Relaxed structures: Ti2CrIr

The amount of Mn in Ti2CrIr was varied, by putting it in place of one Cr atom in cells of 32 and 16 atoms. In each cell the atoms and the lattice relaxed.

Mn substituting for Cr in Ti2CrIr (P4/mmm), 12.5% Mn, spin-polarized, relaxed in PBEsol:
{"group": "I4/mmm", "cell": {"a": 8.598, "c": 12.028}, "sites": [["Cr", "2b", 0, 0, 0.5], ["Cr", "4c", 0, 0.5, 0], ["Cr", "4d", 0, 0.5, 0.25], ["Cr", "4e", 0, 0, 0.2513], ["Ir", "8f", 0.25, 0.25, 0.25], ["Ir", "8h", 0.2497, 0.2497, 0], ["Mn", "2a", 0, 0, 0], ["Ti", "16n", 0, 0.2485, 0.1247], ["Ti", "16n", 0, 0.2505, 0.3747]]}

Mn substituting for Cr in Ti2CrIr (P4/mmm), 25% Mn, spin-polarized, relaxed in PBEsol:
{"group": "I4/mmm", "cell": {"a": 6.074, "c": 12.018}, "sites": [["Cr", "2b", 0, 0, 0.5], ["Cr", "4e", 0, 0, 0.2504], ["Ir", "4c", 0, 0.5, 0], ["Ir", "4d", 0, 0.5, 0.25], ["Mn", "2a", 0, 0, 0], ["Ti", "16m", 0.2493, 0.2493, 0.125]]}
